Relaxed structures: USn3

In USn3, every U atom was replaced by Y, La or Gd. Each began in the structure of USn3, and the atoms and the lattice relaxed within its symmetry.

USn3 (Pm-3m), spin-polarized, not the ground state, relaxed in PBEsol+U (our DFT code):
{"group": "Pm-3m", "cell": {"a": 4.542}, "sites": [["Sn", "3c", 0, 0.5, 0.5], ["U", "1a", 0, 0, 0]]}

USn3 (Pm-3m), spin-polarized, not the ground state, relaxed in r2SCAN (VASP) (doubtful):
{"group": "Pm-3m", "cell": {"a": 4.678}, "sites": [["Sn", "3c", 0, 0.5, 0.5], ["U", "1a", 0, 0, 0]]}

USn3 (Pm-3m), spin-polarized, not the ground state, relaxed in HSE12s (our DFT code) (doubtful):
{"group": "Pm-3m", "cell": {"a": 4.714}, "sites": [["Sn", "3c", 0, 0.5, 0.5], ["U", "1a", 0, 0, 0]]}

USn3 (Pm-3m), spin-polarized, not the ground state, relaxed in HSE06 (our DFT code) (doubtful):
{"group": "Pm-3m", "cell": {"a": 4.697}, "sites": [["Sn", "3c", 0, 0.5, 0.5], ["U", "1a", 0, 0, 0]]}

YSn3 (Pm-3m), relaxed in PBEsol+U (our DFT code):
{"group": "Pm-3m", "cell": {"a": 4.645}, "sites": [["Sn", "3c", 0, 0.5, 0.5], ["Y", "1a", 0, 0, 0]]}

YSn3 (Pm-3m), relaxed in HSE12s (our DFT code):
{"group": "Pm-3m", "cell": {"a": 4.692}, "sites": [["Sn", "3c", 0, 0.5, 0.5], ["Y", "1a", 0, 0, 0]]}

YSn3 (Pm-3m), relaxed in HSE06 (our DFT code):
{"group": "Pm-3m", "cell": {"a": 4.691}, "sites": [["Sn", "3c", 0, 0.5, 0.5], ["Y", "1a", 0, 0, 0]]}

LaSn3 (Pm-3m), relaxed in PBEsol+U (our DFT code):
{"group": "Pm-3m", "cell": {"a": 4.734}, "sites": [["La", "1a", 0, 0, 0], ["Sn", "3c", 0, 0.5, 0.5]]}

LaSn3 (Pm-3m), relaxed in HSE12s (our DFT code):
{"group": "Pm-3m", "cell": {"a": 4.794}, "sites": [["La", "1a", 0, 0, 0], ["Sn", "3c", 0, 0.5, 0.5]]}

LaSn3 (Pm-3m), relaxed in HSE06 (our DFT code):
{"group": "Pm-3m", "cell": {"a": 4.789}, "sites": [["La", "1a", 0, 0, 0], ["Sn", "3c", 0, 0.5, 0.5]]}

GdSn3 (Pm-3m), spin-polarized, not the ground state, relaxed in PBEsol+U (our DFT code):
{"group": "Pm-3m", "cell": {"a": 4.657}, "sites": [["Gd", "1a", 0, 0, 0], ["Sn", "3c", 0, 0.5, 0.5]]}

GdSn3 (Pm-3m), spin-polarized, not the ground state, relaxed in r2SCAN (VASP):
{"group": "Pm-3m", "cell": {"a": 4.704}, "sites": [["Gd", "1a", 0, 0, 0], ["Sn", "3c", 0, 0.5, 0.5]]}

GdSn3 (Pm-3m), spin-polarized, not the ground state, relaxed in HSE12s (our DFT code):
{"group": "Pm-3m", "cell": {"a": 4.71}, "sites": [["Gd", "1a", 0, 0, 0], ["Sn", "3c", 0, 0.5, 0.5]]}

GdSn3 (Pm-3m), spin-polarized, not the ground state, relaxed in HSE06 (our DFT code):
{"group": "Pm-3m", "cell": {"a": 4.706}, "sites": [["Gd", "1a", 0, 0, 0], ["Sn", "3c", 0, 0.5, 0.5]]}

YSn3 (Pm-3m), held on the lattice of USn3, relaxed in PBEsol (our DFT code):
{"group": "Pm-3m", "cell": {"a": 4.542}, "sites": [["Sn", "3c", 0, 0.5, 0.5], ["Y", "1a", 0, 0, 0]]}

YSn3 (Pm-3m), held on the lattice of USn3, relaxed in PBEsol+U (our DFT code):
{"group": "Pm-3m", "cell": {"a": 4.542}, "sites": [["Sn", "3c", 0, 0.5, 0.5], ["Y", "1a", 0, 0, 0]]}

YSn3 (Pm-3m), held on the lattice of USn3, relaxed in r2SCAN (VASP):
{"group": "Pm-3m", "cell": {"a": 4.678}, "sites": [["Sn", "3c", 0, 0.5, 0.5], ["Y", "1a", 0, 0, 0]]}

YSn3 (Pm-3m), held on the lattice of USn3, relaxed in HSE12s (our DFT code):
{"group": "Pm-3m", "cell": {"a": 4.713}, "sites": [["Sn", "3c", 0, 0.5, 0.5], ["Y", "1a", 0, 0, 0]]}

YSn3 (Pm-3m), held on the lattice of USn3, relaxed in HSE06 (our DFT code):
{"group": "Pm-3m", "cell": {"a": 4.697}, "sites": [["Sn", "3c", 0, 0.5, 0.5], ["Y", "1a", 0, 0, 0]]}
